Crystal record: CoRhAl (Pmmm)

This crystal was modelled from RuRhAl (Pmmm; itself made from Al2Cu by substitution) by replacing Ru by Co.

How was it computed?
VASP relaxed the cell in PBEsol, with PBE PAW potentials (Al, Co, Rh_pv), a 500 eV cutoff, Gaussian smearing of 0.1 eV. That geometry also served for r2SCAN (VASP). A copy was also relaxed with the machine-learned potential SevenNet-0.

Computing times, on virtual CPUs of a shared server
Method | k-points | One run
PBEsol (VASP) | 13×8×9 | 1.9 min on 1 CPU
r2SCAN (VASP) | 13×8×9 | 4.9 min on 2 CPUs
SevenNet-0 | n/a | under 1 s on 1 CPU
One run is the wall time to compute the 3-atom cell from scratch, at fixed geometry with those k-points, plus any analysis of its bands, orbitals and charges, which differs between methods.

A machine-learned potential finds that this structure, once disturbed, distorts and gains at least 277 meV per atom. The density of states is a broadened average over interpolated bands, and can be 20% or more from the value at the Fermi level itself. The Fermi velocity is from interpolated bands, which at times puts it 10 to 20% too low. Bulk CoRhAl was computed with parallel spins. At its relaxed geometry under PBEsol, the lower of two antiparallel starts ends about 60 meV per magnetic atom higher, and no other order was tried.

Where are the atoms?
The crystal is orthorhombic, Pmmm (No. 47), with a = 2.754 Å, b = 4.107 Å, c = 4.113 Å. Its sites are Al 1f (1/2, 1/2, 0); Co 1d (1/2, 0, 1/2); Rh 1a (0, 0, 0).

What is known of its stability?
At 0 K, SevenNet-0 finds it unstable, with imaginary vibration at the zone centre (down to 79i cm⁻¹).

What does the calculation predict?
Formation energy (eV/atom): PBEsol gives −0.021, SevenNet-0 gives −0.101
Spin moment per atom (μB): PBEsol gives 0.67, r2SCAN gives 0.81
Volume per atom (Å³): PBEsol gives 15.51, SevenNet-0 gives 16.13
Bulk modulus (GPa): SevenNet-0 gives 136
Density of states at E_F (states/eV per atom): PBEsol gives 0.86, r2SCAN gives 0.59
Mean Fermi velocity (10⁵ m/s): PBEsol gives 3.9, r2SCAN gives 5.0

It has no band gap in PBEsol, and the states at the Fermi level are mainly Co d and Rh d.